Relaxed structures: MnNb2S4Se2

In MnNb2S4Se2, the spins of the Mn atoms were started parallel, alternating in sign from one plane of Mn to the next, or absent. Indices refer to the conventional cell of the ordered crystal (P3m1). The atoms, the lattice and the sizes of the moments relaxed in each state.

MnNb2S4Se2 (P3m1), spins alternating (0001) planes, relaxed in rVV10:
{"group": "P3m1", "cell": {"a": 3.382, "c": 18.81}, "sites": [["Mn", "1a", 0, 0, 0.9977], ["Nb", "1a", 0, 0, 0.6494], ["Nb", "1b", "1/3", "2/3", 0.3241], ["S", "1a", 0, 0, 0.2402], ["S", "1a", 0, 0, 0.4073], ["S", "1b", "1/3", "2/3", 0.566], ["S", "1b", "1/3", "2/3", 0.733], ["Se", "1b", "1/3", "2/3", 0.0792], ["Se", "1b", "1/3", "2/3", 0.9156]]}

MnNb2S4Se2 (started in P3m1), spins alternating (10-10) planes, relaxed in rVV10:
{"group": "Pm", "cell": {"a": 5.832, "b": 3.397, "c": 18.801, "beta": 90.31}, "sites": [["Mn", "1a", 0.997, 0, 0.9974], ["Mn", "1b", 0.497, 0.5, 0.9974], ["Nb", "1a", 0.0013, 0, 0.6498], ["Nb", "1a", 0.3361, 0, 0.324], ["Nb", "1b", 0.5012, 0.5, 0.6498], ["Nb", "1b", 0.8353, 0.5, 0.324], ["S", "1a", 0.0004, 0, 0.24], ["S", "1a", 0.0029, 0, 0.4071], ["S", "1a", 0.334, 0, 0.5663], ["S", "1a", 0.3369, 0, 0.7335], ["S", "1b", 0.5003, 0.5, 0.2399], ["S", "1b", 0.5027, 0.5, 0.4072], ["S", "1b", 0.834, 0.5, 0.5663], ["S", "1b", 0.8368, 0.5, 0.7335], ["Se", "1a", 0.3279, 0, 0.9159], ["Se", "1a", 0.3308, 0, 0.0788], ["Se", "1b", 0.8279, 0.5, 0.9159], ["Se", "1b", 0.8309, 0.5, 0.0788]]}

MnNb2S4Se2 (P3m1), no spin, relaxed in rVV10:
{"group": "P3m1", "cell": {"a": 3.351, "c": 18.773}, "sites": [["Mn", "1a", 0, 0, 0.0024], ["Nb", "1a", 0, 0, 0.3494], ["Nb", "1b", "1/3", "2/3", 0.6772], ["S", "1a", 0, 0, 0.5934], ["S", "1a", 0, 0, 0.7619], ["S", "1b", "1/3", "2/3", 0.2651], ["S", "1b", "1/3", "2/3", 0.4336], ["Se", "1b", "1/3", "2/3", 0.0819], ["Se", "1b", "1/3", "2/3", 0.9225]]}
